Cubic ZrC12 from first principles

This crystal was modelled from ZrB12 (Fm-3m) by replacing B by C.

How was it computed?
We optimised the atoms and lattice with plane-wave PBEsol in Quantum ESPRESSO, keeping the symmetry. For comparison we relaxed it with the machine-learned potential PET-OMat-S.

Computing times, on virtual CPUs of a shared server
Method | k-points | One run
PBEsol (Quantum ESPRESSO) | 8×8×8 | 1.7 min on 4 CPUs
PET-OMat-S | n/a | under 1 s on 1 CPU
One run is the wall time to compute the 13-atom cell from scratch, at fixed geometry with those k-points, plus any analysis of its bands, orbitals and charges, which differs between methods.

A machine-learned potential finds that this structure, once disturbed, distorts and gains at least 1598 meV per atom. The density of states is a broadened average over interpolated bands, and can be 20% or more from the value at the Fermi level itself. The formation energy's elemental references include diamond-cubic C.

What does the calculation predict?
Property | PBEsol | PET-OMat-S
Formation energy (eV/atom) | 2.099 | 2.144
Volume per atom (Å³) | 6.98 | 7.25
Density of states within 0.4 eV of E_F (states/eV per atom) | 0.44 | n/a

It has no band gap in PBEsol, and the states at the Fermi level are mainly C p and Zr d.

What is known of its stability?
At 0 K, PET-OMat-S finds it unstable, with imaginary vibration at the zone centre (down to 945i cm⁻¹). In PBEsol it is unstable against its elements.

Where are the atoms?
data_ZrC12
_symmetry_space_group_name_H-M 'Fm-3m'
_symmetry_Int_Tables_number 225
_cell_length_a 7.133
_cell_length_b 7.133
_cell_length_c 7.133
_cell_angle_alpha 90
_cell_angle_beta 90
_cell_angle_gamma 90
loop_
_atom_site_label
_atom_site_fract_x
_atom_site_fract_y
_atom_site_fract_z
C1 0 0.1778 0.3222
Zr1 0 0 0